VPtSe2Te2 (P-6m2)

VPtSe2Te2 was derived from MoReSe2Te2 (P-6m2; itself made from MoTe2 by substitution) by replacing Mo by V, then replacing Re by Pt.

Method
rev-vdW-DF2: plane-wave DFT (VASP), gave the structure
r2SCAN+rVV10: meta-GGA DFT (VASP), at the rev-vdW-DF2 geometry
LDA: plane-wave DFT (GPAW), at the rev-vdW-DF2 geometry

Computing times, on virtual CPUs of a shared AMD EPYC server
Method | k-points | One run
rev-vdW-DF2 (VASP) | 12×12×3 | not given
LDA (GPAW) | 12×12×3 | 3.5 min on 2 CPUs
r2SCAN+rVV10 (VASP) | 12×12×3 | not given
One run is the wall time to compute the 6-atom cell from scratch, at fixed geometry with those k-points, plus any analysis of its bands, orbitals and charges, which differs between methods.

A machine-learned potential finds that this structure, once disturbed, distorts and gains at least 12 meV per atom. The density of states is a broadened average over interpolated bands, and can be 20% or more from the value at the Fermi level itself. The spins were started parallel, and another order may lie lower.

Properties
Method | Formation energy (eV/atom) | Spin moment per atom (μB) | Volume per atom (Å³) | Density of states at E_F (states/eV per atom)
rev-vdW-DF2 | −0.126 | 0.09 | 23.03 | 0.69
r2SCAN+rVV10 | n/a | 0.22 | n/a | 0.61
LDA | n/a | 0.02 | n/a | 0.78

It has no band gap in rev-vdW-DF2, and the states at the Fermi level are mainly V d, Se p and Pt d.

Structure
data_VPtSe2Te2
_symmetry_space_group_name_H-M 'P-6m2'
_symmetry_Int_Tables_number 187
_cell_length_a 3.604
_cell_length_b 3.604
_cell_length_c 12.286
_cell_angle_alpha 90
_cell_angle_beta 90
_cell_angle_gamma 120
loop_
_atom_site_label
_atom_site_fract_x
_atom_site_fract_y
_atom_site_fract_z
Se1 0.6667 0.3333 0.3779
V1 0.6667 0.3333 0
Te1 0 0 0.1394
Pt1 0 0 0.5